Relaxed structures from a DFT study of Er on Ga's site in GaSb (F-43m)

They can include metastable forms and reference structures, such as a clean host or a free molecule. Learned potentials proposed many of the starting structures, and made any amorphous part.

A periodic cell (ErGa26Sb27, charge -3, net moment 1 μB), relaxed in DD-RSH-CAM:
54
Lattice="9.157 0 -9.157 0 9.157 -9.157 9.157 9.157 0" pbc="T T T"
Ga 15.12 15.12 -18.054
Sb 10.313 10.387 -17.11
Sb 16.811 16.816 -16.79
Sb 13.559 13.543 -16.728
Ga 12.074 9.26 -15.417
Ga 9.232 12.107 -15.366
Ga 6.13 9.164 -15.258
Ga 12.198 15.237 -15.255
Ga 18.283 15.265 -15.24
Sb 13.683 10.634 -13.76
Sb 10.69 13.701 -13.789
Sb 13.769 16.767 -13.771
Sb 10.696 7.666 -13.742
Sb 7.629 10.76 -13.718
Sb 16.811 13.693 -13.702
Ga 9.175 3.017 -12.15
Ga 6.122 6.092 -12.205
Ga 12.259 6.182 -12.173
Ga 9.157 9.19 -12.212
Ga 15.381 9.398 -12.202
Ga 12.236 12.228 -12.228
Ga 12.242 18.273 -12.236
Ga 9.592 15.334 -12.075
Sb 10.731 4.602 -10.684
Sb 7.648 7.638 -10.671
Sb 4.582 10.683 -10.709
Sb 10.693 10.724 -10.668
Sb 13.726 13.763 -10.668
Sb 13.816 7.659 -10.601
Sb 7.541 13.78 -10.572
Sb 17.069 10.705 -10.372
Sb 10.813 17.373 -10.267
Ga 6.147 3.086 -9.184
Ga 12.174 15.372 -9.235
Ga 9.171 6.084 -9.141
Ga 6.086 9.154 -9.147
Ga 12.252 9.186 -9.143
Ga 2.884 12.007 -9.147
Ga 9.141 12.25 -9.136
Sb 10.696 13.8 -7.655
Sb 7.638 4.605 -7.576
Sb 4.577 7.641 -7.594
Sb 10.719 7.645 -7.644
Sb 7.648 10.677 -7.625
Sb 13.765 10.741 -7.619
Ga 3.075 3.131 -6.11
Ga 6.163 6.197 -6.058
Ga 9.226 9.19 -6.108
Ga 6.103 12.167 -6.064
Sb 4.614 4.65 -4.559
Sb 7.755 7.699 -4.578
Sb 10.747 10.73 -4.579
Ga 6.102 3.103 -3.003
Er 7.88 7.705 -1.444
